Relaxed structures: SrFI

In a sheet of SrFI, a fraction x of the Sr atoms was replaced by Ba. Every composition used one cell of 12 atoms with 4 of these sites, and the atoms and the in-plane lattice relaxed.

A sheet of SrFI, relaxed in PBEsol:
12
Lattice="-4.177 4.177 0 -4.177 -4.177 0 0 0 18.908" pbc="T T F"
I -6.265 0 6.469
I -2.088 0 6.469
Sr -4.177 -2.088 8.113
Sr -4.177 2.088 8.113
F -2.088 -2.088 9.454
F -4.177 0 9.454
F 0 0 9.454
F -2.088 2.088 9.454
Sr -6.265 0 10.795
Sr -2.088 0 10.795
I -4.177 -2.088 12.439
I -4.177 2.088 12.439

A sheet of BaSr3F4I4, relaxed in PBEsol (doubtful):
12
Lattice="-4.2479 4.2479 0 -4.2479 -4.2479 0 0 0 19.1402" pbc="T T F"
I -6.372 0 6.531
I -2.124 0 6.531
Ba -4.248 -2.124 8.154
Sr -4.248 2.124 8.265
F -4.248 0.062 9.61
F -6.31 2.124 9.61
F -2.186 2.124 9.61
F -4.248 4.186 9.61
Sr -6.372 0 10.926
Sr -2.124 0 10.926
I -4.248 -2.124 12.5
I -4.248 2.124 12.568

A sheet of BaSrF2I2, relaxed in PBEsol (doubtful):
12
Lattice="-4.3223 4.3223 0 -4.3293 -4.3293 0 0 0 19.2041" pbc="T T F"
I -6.489 -0.005 6.633
I -2.163 -0.002 6.572
Ba -4.328 -2.166 8.174
Sr -4.324 2.159 8.294
F -2.1 -2.1 9.602
F -0.065 -0.065 9.602
F -4.261 0.061 9.602
F -2.226 2.097 9.602
Sr -2.163 -0.002 10.91
Ba -6.489 -0.005 11.03
I -4.328 -2.166 12.572
I -4.324 2.159 12.633

A sheet of Ba3SrF4I4, relaxed in PBEsol (doubtful):
12
Lattice="-4.3851 4.3851 0 -4.3851 -4.3851 0 0 0 19.268" pbc="T T F"
I -6.578 0 6.619
I -2.193 0 6.56
Ba -4.385 -2.193 8.232
Ba -4.385 2.193 8.232
F -2.193 -2.123 9.671
F -4.316 0 9.671
F -0.069 0 9.671
F -2.193 2.123 9.671
Sr -2.193 0 10.958
Ba -6.578 0 11.085
I -4.385 -2.193 12.619
I -4.385 2.193 12.619

A sheet of BaFI, relaxed in PBEsol (doubtful):
12
Lattice="-4.4494 4.4494 0 -4.4494 -4.4494 0 0 0 19.3319" pbc="T T F"
I -6.674 0 6.651
I -2.225 0 6.651
Ba -4.449 -2.225 8.25
Ba -4.449 2.225 8.25
F -2.225 -2.225 9.666
F -4.449 0 9.666
F 0 0 9.666
F -2.225 2.225 9.666
Ba -6.674 0 11.082
Ba -2.225 0 11.082
I -4.449 -2.225 12.681
I -4.449 2.225 12.681
